Relaxed structures: Nb2RuIrO8

In Nb2RuIrO8, every Ru atom was replaced by Mo, Ta or W. Each began in the structure of Nb2RuIrO8, and the atoms and the lattice relaxed within its symmetry.

Nb2RuIrO8 (Imm2), spin-polarized, relaxed in MS1 (VASP):
{"group": "Imm2", "cell": {"a": 6.807, "b": 6.814, "c": 5.868}, "sites": [["Ir", "2a", 0, 0, 0.4892], ["Nb", "2a", 0, 0, 0.0225], ["Nb", "2b", 0, 0.5, 0.7674], ["O", "4c", 0.2026, 0.5, 0.508], ["O", "4c", 0.2078, 0.5, 0.986], ["O", "4d", 0, 0.1961, 0.7522], ["O", "4d", 0, 0.2131, 0.2397], ["Ru", "2b", 0, 0.5, 0.2488]]}

Nb2MoIrO8 (Imm2), spin-polarized, relaxed in PBEsol (VASP):
{"group": "Imm2", "cell": {"a": 6.864, "b": 6.886, "c": 5.713}, "sites": [["Ir", "2a", 0, 0, 0.5089], ["Mo", "2b", 0, 0.5, 0.2583], ["Nb", "2a", 0, 0, 0.9803], ["Nb", "2b", 0, 0.5, 0.7296], ["O", "4c", 0.2027, 0, 0.2491], ["O", "4c", 0.2165, 0, 0.7565], ["O", "4d", 0, 0.2871, 0.5032], ["O", "4d", 0, 0.2915, 0.0026]]}

Nb2MoIrO8 (Imm2), spin-polarized, relaxed in MS1 (VASP):
{"group": "Imm2", "cell": {"a": 6.893, "b": 6.917, "c": 5.761}, "sites": [["Ir", "2a", 0, 0, 0.5116], ["Mo", "2b", 0, 0.5, 0.2586], ["Nb", "2a", 0, 0, 0.9793], ["Nb", "2b", 0, 0.5, 0.7264], ["O", "4c", 0.2009, 0, 0.2496], ["O", "4c", 0.2156, 0, 0.7581], ["O", "4d", 0, 0.2873, 0.5057], ["O", "4d", 0, 0.2903, 0.9986]]}

Nb2TaIrO8 (Imm2), unstable to distortion according to a learned potential, relaxed in PBEsol (VASP):
{"group": "Imm2", "cell": {"a": 6.893, "b": 6.901, "c": 5.779}, "sites": [["Ir", "2a", 0, 0, 0.5048], ["Nb", "2a", 0, 0, 0.9775], ["Nb", "2b", 0, 0.5, 0.7414], ["O", "4c", 0.2022, 0, 0.2464], ["O", "4c", 0.2132, 0, 0.749], ["O", "4d", 0, 0.2895, 0.0103], ["O", "4d", 0, 0.2921, 0.5029], ["Ta", "2b", 0, 0.5, 0.2591]]}

Nb2TaIrO8 (Imm2), unstable to distortion according to a learned potential, relaxed in MS1 (VASP):
{"group": "Imm2", "cell": {"a": 6.915, "b": 6.928, "c": 5.806}, "sites": [["Ir", "2a", 0, 0, 0.5051], ["Nb", "2a", 0, 0, 0.9775], ["Nb", "2b", 0, 0.5, 0.7359], ["O", "4c", 0.2018, 0, 0.2462], ["O", "4c", 0.2127, 0, 0.7513], ["O", "4d", 0, 0.2895, 0.0103], ["O", "4d", 0, 0.29, 0.5009], ["Ta", "2b", 0, 0.5, 0.2639]]}

Nb2WIrO8 (Imm2), relaxed in PBEsol (VASP):
{"group": "Imm2", "cell": {"a": 6.875, "b": 6.905, "c": 5.713}, "sites": [["Ir", "2a", 0, 0, 0.5055], ["Nb", "2a", 0, 0, 0.9831], ["Nb", "2b", 0, 0.5, 0.7295], ["O", "4c", 0.2037, 0, 0.2457], ["O", "4c", 0.2163, 0, 0.7563], ["O", "4d", 0, 0.2856, 0.4997], ["O", "4d", 0, 0.2941, 0.0078], ["W", "2b", 0, 0.5, 0.2629]]}

Nb2WIrO8 (Imm2), relaxed in MS1 (VASP):
{"group": "Imm2", "cell": {"a": 6.906, "b": 6.937, "c": 5.736}, "sites": [["Ir", "2a", 0, 0, 0.5064], ["Nb", "2a", 0, 0, 0.9825], ["Nb", "2b", 0, 0.5, 0.7257], ["O", "4c", 0.2026, 0, 0.2452], ["O", "4c", 0.2162, 0, 0.7587], ["O", "4d", 0, 0.2846, 0.4994], ["O", "4d", 0, 0.2946, 0.0071], ["W", "2b", 0, 0.5, 0.2646]]}
